Crystal record: Sc2Au6In (C2/m)

The starting structure is a calculated one from the Alexandria database (agm005714397).

VASP relaxed the cell in r2SCAN, with PBE PAW potentials (Sc_sv, In_d, Au), a 450 eV cutoff, Gaussian smearing of 0.1 eV. A copy was also relaxed with PBEsol (VASP) and the machine-learned potential MACE-MPA-0.

Computing times, on virtual CPUs of a shared Intel Xeon server
Method | k-points | One run
r2SCAN (VASP) | 8×8×7 | not given
r2SCAN (GPAW) | 8×8×7 | 13 min on 8 CPUs
PBEsol (VASP) | 8×8×7 | not given
mBEEF (VASP) | 8×8×7 | not given
MACE-MPA-0 | n/a | under 1 s on 1 CPU
One run is the wall time to compute the 9-atom cell from scratch, at fixed geometry with those k-points, plus any analysis of its bands, orbitals and charges, which differs between methods.

The density of states is a broadened average over interpolated bands, and can be 20% or more from the value at the Fermi level itself.

Property | Method and value
Formation energy (eV/atom) | r2SCAN gives −0.622, PBEsol gives −0.596, MACE-MPA-0 gives −0.565
Volume per atom (Å³) | r2SCAN gives 18.65, PBEsol gives 18.08, MACE-MPA-0 gives 19.07
Bulk modulus (GPa) | MACE-MPA-0 gives 106
Density of states at E_F (states/eV per atom) | r2SCAN gives 0.36, PBEsol gives 0.38

It has no band gap in r2SCAN, and the states at the Fermi level are mainly Sc d, Au p and Au d.

At 0 K, MACE-MPA-0 finds a vibration that is very soft or unstable.

Monoclinic, C2/m (No. 12), with a = 5.018 Å, b = 15.222 Å, c = 5.044 Å, β = 119.4°
Sc 4g (0, 0.1643, 0)
In 2c (0, 0, 1/2)
Au 4i (0.332, 0, 0.172), 8j (0.162, 0.3292, 0.324)